Relaxed structures: PtPd2Au

In PtPd2Au, one Au atom in 9 was replaced by Li, Ag or In. All runs used one cell of 36 atoms, in which the atoms and the lattice relaxed.

PtPd2Au (C2/m), relaxed in PBEsol:
{"group": "C2/m", "cell": {"a": 4.811, "b": 2.775, "c": 9.267, "beta": 99.94}, "sites": [["Au", "2d", 0, 0.5, 0.5], ["Pd", "4i", 0.2483, 0.5, 0.2459], ["Pt", "2a", 0, 0, 0]]}

PtPd2Au (C2/m), relaxed in HSE06:
{"group": "C2/m", "cell": {"a": 4.835, "b": 2.793, "c": 9.355, "beta": 99.97}, "sites": [["Au", "2d", 0, 0.5, 0.5], ["Pd", "4i", 0.2481, 0.5, 0.2454], ["Pt", "2a", 0, 0, 0]]}

Li substituting for Au in PtPd2Au (C2/m), 1 in 9, relaxed in r2SCAN:
{"group": "C2/m", "cell": {"a": 14.465, "b": 8.352, "c": 9.761, "beta": 109.23}, "sites": [["Au", "4h", 0, 0.3274, 0.5], ["Au", "4i", 0.1668, 0.5, 0.5002], ["Au", "8j", 0.1638, 0.1637, 0.5], ["Li", "2c", 0, 0, 0.5], ["Pd", "4i", 0.0005, 0.5, 0.7521], ["Pd", "4i", 0.1655, 0, 0.2466], ["Pd", "4i", 0.1659, 0, 0.7519], ["Pd", "8j", 0.0009, 0.1649, 0.7518], ["Pd", "8j", 0.1662, 0.3331, 0.2469], ["Pd", "8j", 0.167, 0.3325, 0.7531], ["Pt", "2a", 0, 0, 0], ["Pt", "4g", 0, 0.334, 0], ["Pt", "4i", 0.1664, 0.5, 0.9994], ["Pt", "8j", 0.1665, 0.1665, 0.9996]]}

Li substituting for Au in PtPd2Au (C2/m), 1 in 9, relaxed in PBEsol:
{"group": "C2/m", "cell": {"a": 14.369, "b": 8.291, "c": 9.67, "beta": 109.3}, "sites": [["Au", "4h", 0, 0.3278, 0.5], ["Au", "4i", 0.1668, 0.5, 0.5002], ["Au", "8j", 0.1639, 0.1639, 0.5], ["Li", "2c", 0, 0, 0.5], ["Pd", "4i", 0.0006, 0.5, 0.7523], ["Pd", "4i", 0.1655, 0, 0.2466], ["Pd", "4i", 0.1659, 0, 0.7519], ["Pd", "8j", 0.0008, 0.165, 0.7518], ["Pd", "8j", 0.1663, 0.3331, 0.2471], ["Pd", "8j", 0.167, 0.3325, 0.753], ["Pt", "2a", 0, 0, 0], ["Pt", "4g", 0, 0.3337, 0], ["Pt", "4i", 0.1664, 0.5, 0.9996], ["Pt", "8j", 0.1665, 0.1666, 0.9996]]}

Li substituting for Au in PtPd2Au (C2/m), 1 in 9, relaxed in HSE06:
{"group": "C2/m", "cell": {"a": 14.439, "b": 8.35, "c": 9.741, "beta": 109.1}, "sites": [["Au", "4h", 0, 0.3281, 0.5], ["Au", "4i", 0.1668, 0.5, 0.5002], ["Au", "8j", 0.1641, 0.1641, 0.4998], ["Li", "2c", 0, 0, 0.5], ["Pd", "4i", 0.0006, 0.5, 0.7523], ["Pd", "4i", 0.1654, 0, 0.2458], ["Pd", "4i", 0.1658, 0, 0.7516], ["Pd", "8j", 0.0009, 0.1647, 0.7517], ["Pd", "8j", 0.166, 0.3331, 0.246], ["Pd", "8j", 0.1671, 0.3326, 0.7533], ["Pt", "2a", 0, 0, 0], ["Pt", "4g", 0, 0.3342, 0], ["Pt", "4i", 0.1664, 0.5, 0.9994], ["Pt", "8j", 0.1665, 0.1664, 0.9992]]}

Ag substituting for Au in PtPd2Au (C2/m), 1 in 9, relaxed in r2SCAN:
{"group": "C2/m", "cell": {"a": 14.52, "b": 8.381, "c": 9.774, "beta": 109.31}, "sites": [["Ag", "2c", 0, 0, 0.5], ["Au", "4h", 0, 0.3322, 0.5], ["Au", "4i", 0.1667, 0.5, 0.5], ["Au", "8j", 0.1661, 0.1661, 0.5], ["Pd", "4i", 0.0007, 0.5, 0.7536], ["Pd", "4i", 0.1657, 0, 0.2462], ["Pd", "4i", 0.1675, 0, 0.7545], ["Pd", "8j", 0.0008, 0.1665, 0.7542], ["Pd", "8j", 0.1659, 0.3333, 0.2459], ["Pd", "8j", 0.1673, 0.333, 0.7537], ["Pt", "2a", 0, 0, 0], ["Pt", "4g", 0, 0.3338, 0], ["Pt", "4i", 0.1664, 0.5, 0.9994], ["Pt", "8j", 0.1667, 0.1667, 0.0001]]}

Ag substituting for Au in PtPd2Au (C2/m), 1 in 9, relaxed in PBEsol:
{"group": "C2/m", "cell": {"a": 14.421, "b": 8.319, "c": 9.681, "beta": 109.37}, "sites": [["Ag", "2c", 0, 0, 0.5], ["Au", "4h", 0, 0.3322, 0.5], ["Au", "4i", 0.1667, 0.5, 0.5], ["Au", "8j", 0.1661, 0.1661, 0.5], ["Pd", "4i", 0.0007, 0.5, 0.7535], ["Pd", "4i", 0.1658, 0, 0.2463], ["Pd", "4i", 0.1674, 0, 0.7542], ["Pd", "8j", 0.0008, 0.1665, 0.7541], ["Pd", "8j", 0.166, 0.3333, 0.2461], ["Pd", "8j", 0.1673, 0.333, 0.7536], ["Pt", "2a", 0, 0, 0], ["Pt", "4g", 0, 0.3337, 0], ["Pt", "4i", 0.1664, 0.5, 0.9995], ["Pt", "8j", 0.1667, 0.1667, 0.0001]]}

Ag substituting for Au in PtPd2Au (C2/m), 1 in 9, relaxed in HSE06:
{"group": "C2/m", "cell": {"a": 14.496, "b": 8.376, "c": 9.759, "beta": 109.2}, "sites": [["Ag", "2c", 0, 0, 0.5], ["Au", "4h", 0, 0.3325, 0.5], ["Au", "4i", 0.1667, 0.5, 0.4998], ["Au", "8j", 0.1663, 0.1662, 0.5001], ["Pd", "4i", 0.0008, 0.5, 0.7539], ["Pd", "4i", 0.1657, 0, 0.246], ["Pd", "4i", 0.1676, 0, 0.755], ["Pd", "8j", 0.0009, 0.1665, 0.7547], ["Pd", "8j", 0.1658, 0.3333, 0.2453], ["Pd", "8j", 0.1674, 0.3331, 0.7539], ["Pt", "2a", 0, 0, 0], ["Pt", "4g", 0, 0.334, 0], ["Pt", "4i", 0.1663, 0.5, 0.9993], ["Pt", "8j", 0.1667, 0.1666, 0.0001]]}

In substituting for Au in PtPd2Au (C2/m), 1 in 9, relaxed in r2SCAN:
{"group": "C2/m", "cell": {"a": 14.572, "b": 8.41, "c": 9.746, "beta": 109.43}, "sites": [["Au", "4h", 0, 0.3338, 0.5], ["Au", "4i", 0.1668, 0.5, 0.4999], ["Au", "8j", 0.167, 0.167, 0.4998], ["In", "2c", 0, 0, 0.5], ["Pd", "4i", 0.0006, 0.5, 0.7532], ["Pd", "4i", 0.1657, 0, 0.2451], ["Pd", "4i", 0.1666, 0, 0.7516], ["Pd", "8j", 0.0005, 0.166, 0.7519], ["Pd", "8j", 0.1656, 0.3335, 0.2451], ["Pd", "8j", 0.1676, 0.3334, 0.754], ["Pt", "2a", 0, 0, 0], ["Pt", "4g", 0, 0.3336, 0], ["Pt", "4i", 0.1666, 0.5, 0.9996], ["Pt", "8j", 0.1664, 0.1664, 0.9991]]}

In substituting for Au in PtPd2Au (C2/m), 1 in 9, relaxed in PBEsol:
{"group": "C2/m", "cell": {"a": 14.457, "b": 8.348, "c": 9.665, "beta": 109.41}, "sites": [["Au", "4h", 0, 0.3338, 0.5], ["Au", "4i", 0.1667, 0.5, 0.4999], ["Au", "8j", 0.167, 0.167, 0.4999], ["In", "2c", 0, 0, 0.5], ["Pd", "4i", 0.0007, 0.5, 0.7533], ["Pd", "4i", 0.1657, 0, 0.2455], ["Pd", "4i", 0.1671, 0, 0.7525], ["Pd", "8j", 0.0007, 0.1663, 0.7526], ["Pd", "8j", 0.1656, 0.3335, 0.2454], ["Pd", "8j", 0.1676, 0.3333, 0.7539], ["Pt", "2a", 0, 0, 0], ["Pt", "4g", 0, 0.3336, 0], ["Pt", "4i", 0.1665, 0.5, 0.9995], ["Pt", "8j", 0.1665, 0.1665, 0.9994]]}

In substituting for Au in PtPd2Au (C2/m), 1 in 9, relaxed in HSE06:
{"group": "C2/m", "cell": {"a": 14.546, "b": 8.413, "c": 9.724, "beta": 109.37}, "sites": [["Au", "4h", 0, 0.3341, 0.5], ["Au", "4i", 0.1669, 0.5, 0.5002], ["Au", "8j", 0.1672, 0.1671, 0.4994], ["In", "2c", 0, 0, 0.5], ["Pd", "4i", 0.0005, 0.5, 0.753], ["Pd", "4i", 0.1654, 0, 0.2432], ["Pd", "4i", 0.166, 0, 0.7498], ["Pd", "8j", 0.0003, 0.1658, 0.7507], ["Pd", "8j", 0.1654, 0.3335, 0.244], ["Pd", "8j", 0.1676, 0.3333, 0.7544], ["Pt", "2a", 0, 0, 0], ["Pt", "4g", 0, 0.3336, 0], ["Pt", "4i", 0.1671, 0.5, 0.9997], ["Pt", "8j", 0.1664, 0.1663, 0.9979]]}
